Cs2AuCl4 (I4/mmm)

This crystal was built from Cs2AuF4 (I4/mmm; itself made from Cs2AgF4 by substitution) by replacing F by Cl.

The geometry is from PBEsol (VASP, 520 eV cutoff) under symmetry constraints. Values from the machine-learned potential SevenNet-l3i5 follow a separate relaxation.

Computing times, on virtual CPUs of a shared server
Method | k-points | One run
PBEsol (VASP) | 7×7×7 | 2.6 min on 4 CPUs
SevenNet-l3i5 | n/a | under 1 s on 1 CPU
One run is the wall time to compute the 7-atom cell from scratch, at fixed geometry with those k-points, plus any analysis of its bands, orbitals and charges, which differs between methods.

A machine-learned potential finds that this structure, once disturbed, distorts and gains at least 33 meV per atom. The density of states is a broadened average over interpolated bands, and can be 20% or more from the value at the Fermi level itself.

data_Cs2AuCl4
_symmetry_space_group_name_H-M 'I4/mmm'
_symmetry_Int_Tables_number 139
_cell_length_a 5.229
_cell_length_b 5.229
_cell_length_c 16.295
_cell_angle_alpha 90
_cell_angle_beta 90
_cell_angle_gamma 90
loop_
_atom_site_label
_atom_site_fract_x
_atom_site_fract_y
_atom_site_fract_z
Cl1 0 0.5 0
Cl2 0 0 0.1501
Cs1 0 0 0.3622
Au1 0 0 0

Property | PBEsol | SevenNet-l3i5
Formation energy (eV/atom) | −1.317 | −1.312
Volume per atom (Å³) | 31.82 | 34.64
Density of states at E_F (states/eV per atom) | 0.32 | n/a

It has no band gap in PBEsol, and the states at the Fermi level are mainly Au d and Cl p.

At 0 K, SevenNet-l3i5 finds almost no stiffness against one strain.